Relaxed structures: In5GaSe4S2

Sheets with different numbers of layers were taken from layered In5GaSe4S2, stacked as in the bulk. Each sheet stands free in vacuum, and its atoms and in-plane lattice relaxed.

In5GaSe4S2 (Cm), relaxed in PBE+D3(BJ) (VASP):
{"group": "Cm", "cell": {"a": 16.581, "b": 3.937, "c": 12.197, "beta": 123.94}, "sites": [["Ga", "2a", 0.1719, 0.5, 0.3404], ["In", "2a", 0.0006, 0, 0.9994], ["In", "2a", 0.0278, 0.5, 0.3742], ["In", "2a", 0.1793, 0, 0.701], ["In", "2a", 0.328, 0, 0.658], ["In", "2a", 0.3508, 0.5, 0.0385], ["S", "2a", 0.0633, 0.5, 0.6061], ["S", "2a", 0.332, 0.5, 0.5277], ["Se", "2a", 0.0128, 0.5, 0.8633], ["Se", "2a", 0.1807, 0, 0.2196], ["Se", "2a", 0.2226, 0, 0.9449], ["Se", "2a", 0.3993, 0.5, 0.2846]]}

A sheet of In5GaSe4S2 (Cm), 1 layer, relaxed in PBE+D3(BJ) (VASP):
12
Lattice="10.3831 -0.0041 0 -0.743 3.8613 0 0 0 18.413" pbc="T T F"
Se 8.853 1.704 6.46
Se 2.353 0.453 6.657
S 5.066 2.977 6.701
In 6.603 1.271 7.825
Ga 3.03 2.585 7.795
In 9.625 3.854 7.821
In 2.997 2.579 10.433
In 6.636 1.277 10.615
In 9.614 3.852 10.611
S 5.145 2.992 11.733
Se 2.28 0.439 11.82
Se 8.864 1.706 11.967

A sheet of In5GaSe4S2 (Cm), 2 layers, relaxed in PBE+D3(BJ) (VASP):
24
Lattice="10.3945 -0.0038 0 -0.7438 3.865 0 0 0 26.5876" pbc="T T F"
Se 8.845 1.702 6.435
Se 2.366 0.455 6.634
S 5.073 2.98 6.694
In 6.605 1.271 7.822
Ga 3.034 2.588 7.782
In 9.637 3.859 7.772
In 2.995 2.58 10.422
In 6.628 1.275 10.616
In 9.633 3.858 10.555
S 5.138 2.993 11.734
Se 2.27 0.437 11.792
Se 8.888 1.71 11.904
Se 7.316 3.412 14.688
S 4.274 0.822 14.884
Se 0.812 2.16 14.859
Ga 2.242 0.431 15.985
In 8.84 1.701 16.032
In 5.053 2.976 16.016
In 2.205 0.424 18.623
In 8.825 1.698 18.818
In 5.094 2.984 18.806
S 4.35 0.837 19.928
Se 0.744 2.147 20.01
Se 7.322 3.413 20.162
